Relaxed structures: Ti2TaVSi4

In Ti2TaVSi4, every Ta atom was replaced by Zr, Nb, Mo or W. Each began in the structure of Ti2TaVSi4, and the atoms and the lattice relaxed within its symmetry.

Ti2TaVSi4 (Pmmm), relaxed in revTPSS (VASP):
{"group": "Pmmm", "cell": {"a": 3.495, "b": 4.328, "c": 7.461}, "sites": [["Si", "2q", 0, 0, 0.2418], ["Si", "2t", 0.5, 0.5, 0.2434], ["Ta", "1d", 0.5, 0, 0.5], ["Ti", "1b", 0.5, 0, 0], ["Ti", "1g", 0, 0.5, 0.5], ["V", "1e", 0, 0.5, 0]]}

Ti2ZrVSi4 (Pmmm), unstable to distortion according to a learned potential, relaxed in r2SCAN (VASP):
{"group": "Pmmm", "cell": {"a": 3.609, "b": 4.356, "c": 7.588}, "sites": [["Si", "2q", 0, 0, 0.2349], ["Si", "2t", 0.5, 0.5, 0.2375], ["Ti", "1b", 0.5, 0, 0], ["Ti", "1g", 0, 0.5, 0.5], ["V", "1e", 0, 0.5, 0], ["Zr", "1d", 0.5, 0, 0.5]]}

Ti2ZrVSi4 (Pmmm), unstable to distortion according to a learned potential, relaxed in revTPSS (VASP):
{"group": "Pmmm", "cell": {"a": 3.591, "b": 4.29, "c": 7.587}, "sites": [["Si", "2q", 0, 0, 0.2351], ["Si", "2t", 0.5, 0.5, 0.2379], ["Ti", "1b", 0.5, 0, 0], ["Ti", "1g", 0, 0.5, 0.5], ["V", "1e", 0, 0.5, 0], ["Zr", "1d", 0.5, 0, 0.5]]}

Ti2NbVSi4 (Pmmm), relaxed in r2SCAN (VASP):
{"group": "Pmmm", "cell": {"a": 3.517, "b": 4.376, "c": 7.472}, "sites": [["Nb", "1d", 0.5, 0, 0.5], ["Si", "2q", 0, 0, 0.2416], ["Si", "2t", 0.5, 0.5, 0.2426], ["Ti", "1b", 0.5, 0, 0], ["Ti", "1g", 0, 0.5, 0.5], ["V", "1e", 0, 0.5, 0]]}

Ti2NbVSi4 (Pmmm), relaxed in PBEsol (Quantum ESPRESSO):
{"group": "Pmmm", "cell": {"a": 3.49, "b": 4.334, "c": 7.458}, "sites": [["Nb", "1d", 0.5, 0, 0.5], ["Si", "2q", 0, 0, 0.2411], ["Si", "2t", 0.5, 0.5, 0.2423], ["Ti", "1b", 0.5, 0, 0], ["Ti", "1g", 0, 0.5, 0.5], ["V", "1e", 0, 0.5, 0]]}

Ti2NbVSi4 (Pmmm), relaxed in revTPSS (VASP):
{"group": "Pmmm", "cell": {"a": 3.499, "b": 4.326, "c": 7.482}, "sites": [["Nb", "1d", 0.5, 0, 0.5], ["Si", "2q", 0, 0, 0.2409], ["Si", "2t", 0.5, 0.5, 0.2422], ["Ti", "1b", 0.5, 0, 0], ["Ti", "1g", 0, 0.5, 0.5], ["V", "1e", 0, 0.5, 0]]}

Ti2MoVSi4 (Pmmm), unstable to distortion according to a learned potential, relaxed in PBEsol (Quantum ESPRESSO):
{"group": "Pmmm", "cell": {"a": 3.409, "b": 4.355, "c": 7.433}, "sites": [["Mo", "1d", 0.5, 0, 0.5], ["Si", "2q", 0, 0, 0.2455], ["Si", "2t", 0.5, 0.5, 0.245], ["Ti", "1b", 0.5, 0, 0], ["Ti", "1g", 0, 0.5, 0.5], ["V", "1e", 0, 0.5, 0]]}

Ti2MoVSi4 (Pmmm), unstable to distortion according to a learned potential, relaxed in revTPSS (VASP):
{"group": "Pmmm", "cell": {"a": 3.416, "b": 4.319, "c": 7.475}, "sites": [["Mo", "1d", 0.5, 0, 0.5], ["Si", "2q", 0, 0, 0.2454], ["Si", "2t", 0.5, 0.5, 0.2451], ["Ti", "1b", 0.5, 0, 0], ["Ti", "1g", 0, 0.5, 0.5], ["V", "1e", 0, 0.5, 0]]}

Ti2WVSi4 (Pmmm), unstable to distortion according to a learned potential, relaxed in PBEsol (Quantum ESPRESSO):
{"group": "Pmmm", "cell": {"a": 3.417, "b": 4.381, "c": 7.394}, "sites": [["Si", "2q", 0, 0, 0.245], ["Si", "2t", 0.5, 0.5, 0.2451], ["Ti", "1b", 0.5, 0, 0], ["Ti", "1g", 0, 0.5, 0.5], ["V", "1e", 0, 0.5, 0], ["W", "1d", 0.5, 0, 0.5]]}

Ti2WVSi4 (Pmmm), unstable to distortion according to a learned potential, relaxed in revTPSS (VASP):
{"group": "Pmmm", "cell": {"a": 3.417, "b": 4.348, "c": 7.427}, "sites": [["Si", "2q", 0, 0, 0.2455], ["Si", "2t", 0.5, 0.5, 0.2456], ["Ti", "1b", 0.5, 0, 0], ["Ti", "1g", 0, 0.5, 0.5], ["V", "1e", 0, 0.5, 0], ["W", "1d", 0.5, 0, 0.5]]}

Ti2ZrVSi4 (Pmmm), held on the lattice of Ti2TaVSi4, relaxed in r2SCAN (VASP):
{"group": "Pmmm", "cell": {"a": 3.514, "b": 4.392, "c": 7.45}, "sites": [["Si", "2q", 0, 0, 0.2348], ["Si", "2t", 0.5, 0.5, 0.2378], ["Ti", "1b", 0.5, 0, 0], ["Ti", "1g", 0, 0.5, 0.5], ["V", "1e", 0, 0.5, 0], ["Zr", "1d", 0.5, 0, 0.5]]}

Ti2ZrVSi4 (Pmmm), held on the lattice of Ti2TaVSi4, relaxed in PBEsol (Quantum ESPRESSO):
{"group": "Pmmm", "cell": {"a": 3.491, "b": 4.343, "c": 7.443}, "sites": [["Si", "2q", 0, 0, 0.2347], ["Si", "2t", 0.5, 0.5, 0.2381], ["Ti", "1b", 0.5, 0, 0], ["Ti", "1g", 0, 0.5, 0.5], ["V", "1e", 0, 0.5, 0], ["Zr", "1d", 0.5, 0, 0.5]]}

Ti2ZrVSi4 (Pmmm), held on the lattice of Ti2TaVSi4, relaxed in revTPSS (VASP):
{"group": "Pmmm", "cell": {"a": 3.495, "b": 4.328, "c": 7.461}, "sites": [["Si", "2q", 0, 0, 0.235], ["Si", "2t", 0.5, 0.5, 0.2381], ["Ti", "1b", 0.5, 0, 0], ["Ti", "1g", 0, 0.5, 0.5], ["V", "1e", 0, 0.5, 0], ["Zr", "1d", 0.5, 0, 0.5]]}
